Relaxed structures: Xe

In pure Xe at 1.5 GPa, every Xe atom was replaced by He, Ne or Kr. Each began in the structure of Xe, and the atoms and the lattice relaxed at 1.5 GPa within its symmetry.

Xe (P63/mmc), at 1.5 GPa, relaxed in BEEF-vdW (VASP):
{"group": "P6_3/mmc", "cell": {"a": 4.293, "c": 7.01}, "sites": [["Xe", "2c", "1/3", "2/3", 0.25]]}

He (P63/mmc), at 1.5 GPa, relaxed in HSE06+D3 (VASP):
{"group": "P6_3/mmc", "cell": {"a": 2.413, "c": 3.955}, "sites": [["He", "2c", "1/3", "2/3", 0.25]]}

He (P63/mmc), at 1.5 GPa, relaxed in rVV10 (Quantum ESPRESSO):
{"group": "P6_3/mmc", "cell": {"a": 2.43, "c": 3.97}, "sites": [["He", "2c", "1/3", "2/3", 0.25]]}

He (P63/mmc), at 1.5 GPa, relaxed in r2SCAN+D3(BJ) (our DFT code):
{"group": "P6_3/mmc", "cell": {"a": 2.483, "c": 4.054}, "sites": [["He", "2c", "1/3", "2/3", 0.25]]}

Ne (P63/mmc), at 1.5 GPa, relaxed in rVV10 (Quantum ESPRESSO):
{"group": "P6_3/mmc", "cell": {"a": 2.756, "c": 4.5}, "sites": [["Ne", "2c", "1/3", "2/3", 0.25]]}

Ne (P63/mmc), at 1.5 GPa, relaxed in r2SCAN+D3(BJ) (our DFT code):
{"group": "P6_3/mmc", "cell": {"a": 2.732, "c": 4.461}, "sites": [["Ne", "2c", "1/3", "2/3", 0.25]]}

Ne (P63/mmc), at 1.5 GPa, relaxed in BEEF-vdW (VASP):
{"group": "P6_3/mmc", "cell": {"a": 2.806, "c": 4.574}, "sites": [["Ne", "2c", "1/3", "2/3", 0.25]]}

Kr (P63/mmc), at 1.5 GPa, relaxed in HSE06+D3 (VASP):
{"group": "P6_3/mmc", "cell": {"a": 3.84, "c": 6.29}, "sites": [["Kr", "2c", "1/3", "2/3", 0.25]]}

Kr (P63/mmc), at 1.5 GPa, relaxed in BEEF-vdW (VASP):
{"group": "P6_3/mmc", "cell": {"a": 3.917, "c": 6.397}, "sites": [["Kr", "2c", "1/3", "2/3", 0.25]]}
